Relaxed structures: PtAg3

Superlattices of PtAg3 and PtMg3 were built with (111) interfaces. Each has n planes of Ag and then n of Mg, and n was varied. Each stands free: its atoms and lattice relaxed, so the two kinds of layer share one in-plane lattice. The two pure crystals are given unstrained, in the same structure.

PtAg3 (Pm-3m), relaxed in rSCAN (VASP):
{"group": "Pm-3m", "cell": {"a": 4.051}, "sites": [["Ag", "3c", 0, 0.5, 0.5], ["Pt", "1a", 0, 0, 0]]}

PtAg3 (Pm-3m), relaxed in TM (VASP):
{"group": "Pm-3m", "cell": {"a": 4.02}, "sites": [["Ag", "3c", 0, 0.5, 0.5], ["Pt", "1a", 0, 0, 0]]}

Pt2Mg3Ag3 (R-3m), 1 + 1 superlattice, relaxed in PBEsol (VASP):
{"group": "R-3m", "cell": {"a": 5.777, "c": 13.597}, "sites": [["Ag", "9d", 0, 0.5, 0.5], ["Mg", "9e", 0, 0.5, 0], ["Pt", "3a", 0, 0, 0], ["Pt", "3b", 0, 0, 0.5]]}

Pt2Mg3Ag3 (R-3m), 1 + 1 superlattice, relaxed in rSCAN (VASP):
{"group": "R-3m", "cell": {"a": 5.814, "c": 13.686}, "sites": [["Ag", "9d", 0, 0.5, 0.5], ["Mg", "9e", 0, 0.5, 0], ["Pt", "3a", 0, 0, 0], ["Pt", "3b", 0, 0, 0.5]]}

Pt2Mg3Ag3 (R-3m), 1 + 1 superlattice, relaxed in TM (VASP):
{"group": "R-3m", "cell": {"a": 5.769, "c": 13.668}, "sites": [["Ag", "9d", 0, 0.5, 0.5], ["Mg", "9e", 0, 0.5, 0], ["Pt", "3a", 0, 0, 0], ["Pt", "3b", 0, 0, 0.5]]}

Pt2Mg3Ag3 (R-3m), 1 + 1 superlattice, relaxed in HSE06 (our DFT code):
{"group": "R-3m", "cell": {"a": 5.842, "c": 13.72}, "sites": [["Ag", "9d", 0, 0.5, 0.5], ["Mg", "9e", 0, 0.5, 0], ["Pt", "3a", 0, 0, 0], ["Pt", "3b", 0, 0, 0.5]]}

Pt2Mg3Ag3 (R-3m), 2 + 2 superlattice, relaxed in r2SCAN (VASP):
{"group": "R-3m", "cell": {"a": 5.783, "c": 27.902}, "sites": [["Ag", "18h", 0.0003, 0.5002, 0.1248], ["Mg", "18h", 0.001, 0.5005, 0.6219], ["Pt", "6c", 0, 0, 0.1208], ["Pt", "6c", 0, 0, 0.3664]]}

Pt2Mg3Ag3 (R-3m), 2 + 2 superlattice, relaxed in PBEsol (VASP):
{"group": "R-3m", "cell": {"a": 5.744, "c": 27.67}, "sites": [["Ag", "18h", 0.001, 0.5005, 0.6249], ["Mg", "18h", 0.0007, 0.5003, 0.1217], ["Pt", "6c", 0, 0, 0.132], ["Pt", "6c", 0, 0, 0.3776]]}

PtMg3 (Pm-3m), unstable to distortion according to a learned potential, relaxed in PBEsol (VASP):
{"group": "Pm-3m", "cell": {"a": 4.121}, "sites": [["Mg", "3c", 0, 0.5, 0.5], ["Pt", "1a", 0, 0, 0]]}

PtMg3 (Pm-3m), unstable to distortion according to a learned potential, relaxed in TM (VASP):
{"group": "Pm-3m", "cell": {"a": 4.112}, "sites": [["Mg", "3c", 0, 0.5, 0.5], ["Pt", "1a", 0, 0, 0]]}

PtMg3 (Pm-3m), unstable to distortion according to a learned potential, relaxed in HSE06 (our DFT code):
{"group": "Pm-3m", "cell": {"a": 4.141}, "sites": [["Mg", "3c", 0, 0.5, 0.5], ["Pt", "1a", 0, 0, 0]]}
